Relaxed structures: Ti2Ni2Zn3

Films of Ti2Ni2Zn3 were cut with (0001) or (10-11) faces. Each has the bulk's composition, and bare surfaces. Indices refer to the conventional cell of the ordered crystal (R-3m). The in-plane lattice was held at the bulk's, and all atoms relaxed.

The (0001) surface of Ti2Ni2Zn3 (R-3m), 12.4 Å film, relaxed in r2SCAN:
14
Lattice="4.226 0 0 -2.113 3.6598 0 0 0 24.2151" pbc="T T F"
Zn 2.113 1.22 6.523
Ni 0 0 7.588
Ti 0 2.44 7.806
Zn 2.113 1.22 9.027
Ti 0 0 10.098
Ni 0 2.44 10.31
Zn 2.113 1.22 11.526
Zn 0 2.44 12.689
Ni 2.113 1.22 13.905
Ti 0 0 14.117
Zn 0 2.44 15.188
Ti 2.113 1.22 16.409
Ni 0 0 16.627
Zn 0 2.44 17.692

The (0001) surface of Ti2Ni2Zn3 (R-3m), 12.4 Å film, relaxed in PBEsol:
14
Lattice="4.2078 0 0 -2.1039 3.6441 0 0 0 24.2151" pbc="T T F"
Zn 2.104 1.215 6.55
Ni 0 0 7.617
Ti 0 2.429 7.832
Zn 2.104 1.215 9.046
Ti 0 0 10.121
Ni 0 2.429 10.316
Zn 2.104 1.215 11.527
Zn 0 2.429 12.688
Ni 2.104 1.215 13.899
Ti 0 0 14.094
Zn 0 2.429 15.169
Ti 2.104 1.215 16.383
Ni 0 0 16.599
Zn 0 2.429 17.665

The (0001) surface of Ti2Ni2Zn3 (R-3m), 12.4 Å film, relaxed in r2SCAN+rVV10:
14
Lattice="4.2117 0 0 -2.1058 3.6474 0 0 0 24.2151" pbc="T T F"
Zn 2.106 1.216 6.537
Ni 0 0 7.604
Ti 0 2.432 7.819
Zn 2.106 1.216 9.037
Ti 0 0 10.113
Ni 0 2.432 10.318
Zn 2.106 1.216 11.528
Zn 0 2.432 12.687
Ni 2.106 1.216 13.897
Ti 0 0 14.102
Zn 0 2.432 15.178
Ti 2.106 1.216 16.396
Ni 0 0 16.611
Zn 0 2.432 17.678

The (10-11) surface of Ti2Ni2Zn3 (R-3m), 10.7 Å film, relaxed in r2SCAN:
21
Lattice="6.6855 0.0052 0 -1.3388 4.0083 0 0 0 22.9828" pbc="T T F"
Ti 3.431 3.374 6.695
Ni 0.462 0.154 7.024
Zn 2.784 0.93 7.474
Zn 5.234 1.748 7.649
Zn 0.838 2.507 8.097
Ni 2.975 3.221 8.938
Ti 5.316 4.003 9.2
Ti 3.787 1.265 10.129
Ni -0.589 2.031 10.448
Zn 1.614 2.767 11.141
Zn 4.005 3.565 11.491
Zn 1.049 0.35 11.841
Ni 3.251 1.086 12.534
Ti 5.561 1.857 12.854
Ti 2.693 3.127 13.782
Ni 5.034 3.909 14.045
Zn 1.825 0.609 14.886
Zn 4.114 1.374 15.333
Zn -0.121 2.187 15.509
Ni 2.2 2.963 15.959
Ti 4.578 3.757 16.288

The (10-11) surface of Ti2Ni2Zn3 (R-3m), 10.7 Å film, relaxed in PBEsol:
21
Lattice="6.6406 -0.0002 0 -1.333 3.9911 0 0 0 22.9828" pbc="T T F"
Ti 3.397 3.353 6.716
Ni 0.451 0.15 7.03
Zn 2.757 0.921 7.506
Zn 5.186 1.732 7.676
Zn 0.821 2.492 8.116
Ni 2.954 3.205 8.957
Ti 5.287 3.984 9.211
Ti 3.749 1.252 10.141
Ni -0.59 2.021 10.446
Zn 1.601 2.753 11.147
Zn 3.975 3.546 11.491
Zn 1.041 0.348 11.836
Ni 3.232 1.08 12.537
Ti 5.534 1.848 12.842
Ti 2.662 3.107 13.772
Ni 4.995 3.887 14.026
Zn 1.821 0.608 14.867
Zn 4.096 1.368 15.307
Zn -0.115 2.18 15.476
Ni 2.191 2.95 15.953
Ti 4.552 3.739 16.267

The (10-11) surface of Ti2Ni2Zn3 (R-3m), 10.7 Å film, relaxed in r2SCAN+rVV10:
21
Lattice="6.6585 0.0037 0 -1.3342 3.9948 0 0 0 22.9828" pbc="T T F"
Ti 3.422 3.363 6.697
Ni 0.465 0.155 7.033
Zn 2.774 0.927 7.489
Zn 5.211 1.74 7.681
Zn 0.837 2.5 8.119
Ni 2.973 3.213 8.941
Ti 5.312 3.994 9.214
Ti 3.765 1.258 10.131
Ni -0.587 2.024 10.454
Zn 1.606 2.757 11.135
Zn 3.988 3.552 11.491
Zn 1.045 0.349 11.848
Ni 3.237 1.081 12.529
Ti 5.544 1.852 12.851
Ti 2.663 3.11 13.768
Ni 5.002 3.891 14.042
Zn 1.814 0.606 14.864
Zn 4.098 1.369 15.302
Zn -0.124 2.179 15.494
Ni 2.186 2.95 15.949
Ti 4.554 3.741 16.286
